Relaxed structures: Ru4Ir

One point defect at a time was put into Ru4Ir: Ir vacancy; N interstitial. The perfect cell has 35 atoms. Its lattice was held, and the atoms relaxed.

Ru4Ir (R-3m), relaxed in r2SCAN:
{"group": "R-3m", "cell": {"a": 2.683, "c": 32.918}, "sites": [["Ir", "3a", 0, 0, 0], ["Ru", "6c", 0, 0, 0.2002], ["Ru", "6c", 0, 0, 0.401]]}

Ru4Ir (R-3m), relaxed in PBEsol:
{"group": "R-3m", "cell": {"a": 2.672, "c": 32.771}, "sites": [["Ir", "3a", 0, 0, 0], ["Ru", "6c", 0, 0, 0.2002], ["Ru", "6c", 0, 0, 0.4009]]}

Ru4Ir (R-3m), relaxed in r2SCAN+D3(BJ)-ATM+SOC:
{"group": "R-3m", "cell": {"a": 2.679, "c": 32.874}, "sites": [["Ir", "3a", 0, 0, 0], ["Ru", "6c", 0, 0, 0.2002], ["Ru", "6c", 0, 0, 0.401]]}

A neutral Ir vacancy in Ru4Ir (R-3m), 35-atom cell, relaxed in r2SCAN:
{"group": "R-3", "cell": {"a": 7.098, "c": 32.918}, "sites": [["Ir", "18f", 0.0535, 0.8129, 0.6666], ["Ru", "6c", 0, 0, 0.2006], ["Ru", "6c", 0, 0, 0.401], ["Ru", "18f", 0.0444, 0.806, 0.4656], ["Ru", "18f", 0.0452, 0.8103, 0.0674], ["Ru", "18f", 0.0463, 0.8063, 0.2661], ["Ru", "18f", 0.0472, 0.8088, 0.8665]]}

A neutral Ir vacancy in Ru4Ir (R-3m), 35-atom cell, relaxed in PBEsol:
{"group": "R-3", "cell": {"a": 7.069, "c": 32.771}, "sites": [["Ir", "18f", 0.0532, 0.2406, 0.6666], ["Ru", "6c", 0, 0, 0.2004], ["Ru", "6c", 0, 0, 0.4009], ["Ru", "18f", 0.0446, 0.2383, 0.4657], ["Ru", "18f", 0.0454, 0.235, 0.0673], ["Ru", "18f", 0.0465, 0.2398, 0.2661], ["Ru", "18f", 0.0473, 0.2384, 0.8666]]}

A neutral Ir vacancy in Ru4Ir (R-3m), 35-atom cell, relaxed in r2SCAN+D3(BJ)-ATM+SOC:
{"group": "R-3", "cell": {"a": 7.087, "c": 32.874}, "sites": [["Ir", "18f", 0.0535, 0.8125, 0.6666], ["Ru", "6c", 0, 0, 0.2005], ["Ru", "6c", 0, 0, 0.401], ["Ru", "18f", 0.0445, 0.8061, 0.4656], ["Ru", "18f", 0.0453, 0.8105, 0.0673], ["Ru", "18f", 0.0463, 0.8063, 0.2661], ["Ru", "18f", 0.0473, 0.8089, 0.8665]]}

A neutral N interstitial in Ru4Ir (R-3m), 35-atom cell, relaxed in r2SCAN:
{"group": "R3", "cell": {"a": 7.098, "c": 32.918}, "sites": [["Ir", "3a", 0, 0, 0.4315], ["Ir", "9b", 0.0484, 0.8092, 0.0994], ["Ir", "9b", 0.1425, 0.4278, 0.4325], ["N", "3a", 0, 0, 0.534], ["Ru", "3a", 0, 0, 0.0322], ["Ru", "3a", 0, 0, 0.2321], ["Ru", "3a", 0, 0, 0.6345], ["Ru", "3a", 0, 0, 0.8343], ["Ru", "9b", 0.0474, 0.8076, 0.6986], ["Ru", "9b", 0.0492, 0.808, 0.3001], ["Ru", "9b", 0.0522, 0.8002, 0.4983], ["Ru", "9b", 0.0525, 0.8175, 0.8994], ["Ru", "9b", 0.1321, 0.4129, 0.2353], ["Ru", "9b", 0.1416, 0.428, 0.032], ["Ru", "9b", 0.1424, 0.4261, 0.6332], ["Ru", "9b", 0.1505, 0.4314, 0.8338]]}

A neutral N interstitial in Ru4Ir (R-3m), 35-atom cell, relaxed in PBEsol:
{"group": "R3", "cell": {"a": 7.069, "c": 32.771}, "sites": [["Ir", "3a", 0, 0, 0.1438], ["Ir", "9b", 0.0479, 0.2388, 0.8095], ["Ir", "9b", 0.1427, 0.7151, 0.1427], ["N", "3a", 0, 0, 0.0415], ["Ru", "3a", 0, 0, 0.3432], ["Ru", "3a", 0, 0, 0.5432], ["Ru", "3a", 0, 0, 0.7412], ["Ru", "3a", 0, 0, 0.941], ["Ru", "9b", 0.047, 0.2386, 0.2101], ["Ru", "9b", 0.0494, 0.2401, 0.6089], ["Ru", "9b", 0.052, 0.2354, 0.4083], ["Ru", "9b", 0.0522, 0.253, 0.0068], ["Ru", "9b", 0.1339, 0.7186, 0.7436], ["Ru", "9b", 0.1412, 0.714, 0.5435], ["Ru", "9b", 0.1414, 0.7154, 0.942], ["Ru", "9b", 0.1502, 0.7187, 0.3425]]}

A neutral N interstitial in Ru4Ir (R-3m), 35-atom cell, relaxed in r2SCAN+D3(BJ)-ATM+SOC:
{"group": "R3", "cell": {"a": 7.087, "c": 32.874}, "sites": [["Ir", "3a", 0, 0, 0.4316], ["Ir", "9b", 0.0484, 0.8093, 0.0994], ["Ir", "9b", 0.1425, 0.4278, 0.4325], ["N", "3a", 0, 0, 0.534], ["Ru", "3a", 0, 0, 0.0322], ["Ru", "3a", 0, 0, 0.2321], ["Ru", "3a", 0, 0, 0.6345], ["Ru", "3a", 0, 0, 0.8344], ["Ru", "9b", 0.0474, 0.8076, 0.6985], ["Ru", "9b", 0.0491, 0.808, 0.3001], ["Ru", "9b", 0.0521, 0.8003, 0.4984], ["Ru", "9b", 0.0524, 0.8173, 0.8995], ["Ru", "9b", 0.1321, 0.413, 0.2354], ["Ru", "9b", 0.1416, 0.428, 0.0319], ["Ru", "9b", 0.1424, 0.4263, 0.6332], ["Ru", "9b", 0.1503, 0.4313, 0.8338]]}
